Relaxed structures: CaBAs

Biaxial strain was applied to CaBAs in the (001) plane. Positive strain is tensile. Indices refer to the conventional cell of the ordered crystal (C2/m). The atoms and the rest of the lattice relaxed, so that the only stress is the imposed one.

CaBAs (C2/m), relaxed in PBEsol (GPAW):
{"group": "C2/m", "cell": {"a": 8.315, "b": 3.566, "c": 8.788, "beta": 108.88}, "sites": [["As", "4i", 0.1366, 0.5, 0.9587], ["B", "4i", 0.0891, 0, 0.5666], ["Ca", "4i", 0.165, 0, 0.2884]]}

CaBAs (C2/m), -1.2% biaxial strain in the (001) plane, relaxed in r2SCAN (VASP):
{"group": "C2/m", "cell": {"a": 8.27, "b": 3.565, "c": 9.121, "beta": 108.85}, "sites": [["As", "4i", 0.1405, 0.5, 0.9581], ["B", "4i", 0.0888, 0, 0.5643], ["Ca", "4i", 0.1649, 0, 0.2903]]}

CaBAs (C2/m), -1.2% biaxial strain in the (001) plane, relaxed in PBEsol (GPAW):
{"group": "C2/m", "cell": {"a": 8.215, "b": 3.522, "c": 8.867, "beta": 108.36}, "sites": [["As", "4i", 0.1357, 0.5, 0.9574], ["B", "4i", 0.0893, 0, 0.5661], ["Ca", "4i", 0.1642, 0, 0.2879]]}

CaBAs (C2/m), -2.4% biaxial strain in the (001) plane, relaxed in r2SCAN (VASP):
{"group": "C2/m", "cell": {"a": 8.17, "b": 3.522, "c": 9.335, "beta": 108.81}, "sites": [["As", "4i", 0.1433, 0.5, 0.9518], ["B", "4i", 0.0886, 0, 0.5643], ["Ca", "4i", 0.1639, 0, 0.2952]]}

CaBAs (C2/m), -2.4% biaxial strain in the (001) plane, relaxed in PBEsol (GPAW):
{"group": "C2/m", "cell": {"a": 8.115, "b": 3.479, "c": 8.962, "beta": 107.83}, "sites": [["As", "4i", 0.1349, 0.5, 0.9552], ["B", "4i", 0.0895, 0, 0.5655], ["Ca", "4i", 0.1635, 0, 0.2881]]}

CaBAs (C2/m), -3.6% biaxial strain in the (001) plane, relaxed in r2SCAN (VASP):
{"group": "C2/m", "cell": {"a": 8.069, "b": 3.479, "c": 9.422, "beta": 108.38}, "sites": [["As", "4i", 0.1419, 0.5, 0.9512], ["B", "4i", 0.0887, 0, 0.5641], ["Ca", "4i", 0.1625, 0, 0.295]]}

CaBAs (C2/m), -3.6% biaxial strain in the (001) plane, relaxed in PBEsol (GPAW):
{"group": "C2/m", "cell": {"a": 8.014, "b": 3.437, "c": 9.097, "beta": 107.41}, "sites": [["As", "4i", 0.1351, 0.5, 0.9521], ["B", "4i", 0.0897, 0, 0.5648], ["Ca", "4i", 0.1627, 0, 0.2897]]}

CaBAs (C2/m), -3.6% biaxial strain in the (001) plane, other dimensions held, relaxed in r2SCAN (VASP):
{"group": "C2/m", "cell": {"a": 8.069, "b": 3.479, "c": 9.021, "beta": 108.64}, "sites": [["As", "4i", 0.1369, 0.5, 0.9542], ["B", "4i", 0.0902, 0, 0.5651], ["Ca", "4i", 0.1618, 0, 0.2882]]}

CaBAs (C2/m), -3.6% biaxial strain in the (001) plane, other dimensions held, relaxed in PBEsol (GPAW):
{"group": "C2/m", "cell": {"a": 8.015, "b": 3.437, "c": 8.757, "beta": 108.23}, "sites": [["As", "4i", 0.133, 0.5, 0.9532], ["B", "4i", 0.0909, 0, 0.5669], ["Ca", "4i", 0.1613, 0, 0.2858]]}
